Crystal record: TiMo2Al (F-43m)

The starting structure is a calculated one from the Open Quantum Materials Database.

How was it computed?
Structure relaxed by r2SCAN in our DFT code. Relaxed separately: PBEsol (our DFT code).

Computing times, on virtual CPUs of a shared Intel Xeon server
Method | k-points | One run
r2SCAN (our DFT code) | 10×10×10 | 53 s on 1 CPU
PBEsol (our DFT code) | 10×10×10 | 26 s on 1 CPU
TPSS (Quantum ESPRESSO) | 10×10×10 | not given
MS1 (VASP) | 10×10×10 | not given
HSE06 (our DFT code) | 8×8×8 | 1.8 min on 2 CPUs
RPA@r2SCAN (VASP) | n/a | not given
PBEsol+DMFT (w2dynamics) | 16×16×16 | not given
One run is the wall time to compute the 4-atom cell from scratch, at fixed geometry with those k-points, plus any analysis of its bands, orbitals and charges, which differs between methods. The RPA's time for a cell covers about twenty starts of its program, on the primitive cell and several k-meshes, which count as one run. DMFT's k-points and times are for primitive cells, which can have fewer atoms, and one run covers its bands and all the iterations of its loop.

The plasma energy is the unscreened one, from the bands' slopes on the Fermi surface, which was sampled on a fine grid of its own, and not on the k-mesh. It is not the plasmon's energy, which is shifted by transitions between bands. Among metals that have been measured, Drude fits to optical data mostly come within 10% of such values for simple and noble metals. They are up to about 40% lower for transition metals and their compounds, and lower still for strongly correlated ones. The resistivity is only the part that phonons cause in a perfect, ordered crystal, by the Boltzmann equation with harmonic phonons and no thermal expansion. In tests, half of 74 compounds measured 1.1 to 2 times r2SCAN's value, or 1.2 to 2.1 times PBEsol's, in part from their defects. A quarter measured more, carbides often several times as much, and a few about a third less than was computed. With a mean free path under about 3 nm a real metal's resistivity begins to saturate. That is left out, and may be why PBEsol puts titanium's and vanadium's about 25% high. Vanadium's is 60% high in r2SCAN, which makes its coupling too strong.

What does the calculation predict?
Property | Method and value
Formation energy (eV/atom) | r2SCAN gives −0.225, PBEsol gives −0.188
Volume per atom (Å³) | r2SCAN gives 15.50, PBEsol gives 15.21
Resistivity from phonons at 300 K (mean over directions), in μΩ cm | r2SCAN gives 72.5, PBEsol gives 73.2
Drude plasma energy (mean over directions), in eV | r2SCAN gives 3.68, PBEsol gives 3.71

It has no band gap in r2SCAN, and the states at the Fermi level are mainly Ti d and Mo d. It has none in HSE06 either. The force field EAM disagrees on the volume per atom, giving 16.96 Å³. Dynamical mean-field theory (PBEsol+DMFT in w2dynamics; U = 3.2 eV and J = 0.53 eV on Mo d; U = 3.7 eV and J = 0.57 eV on Ti d) describes the paramagnet at 600 K. Such results depend on U and J. The paramagnet is a Fermi liquid. It has a mass enhancement of 1.2 and no large unscreened d moment.

What is known of its stability?
At 0 K, r2SCAN finds no imaginary vibration in a supercell of 256 atoms. The RPA's numerical error is about 5 meV per atom in a crystal with a clear gap and 15 in one without, or at times three times that, so it doesn't resolve smaller differences. In RPA@r2SCAN (VASP), at the r2SCAN geometry, this crystal's formation energy from the elements is −0.183 eV/atom.

Where are the atoms?
The crystal is cubic (F-43m). Its primitive cell in POSCAR format:
TiMo2Al
1.0
0 3.1416 3.1416
3.1416 0 3.1416
3.1416 3.1416 0
Al Ti Mo
1 1 2
Direct
0.25 0.25 0.25
0 0 0
0.5 0.5 0.5
0.75 0.75 0.75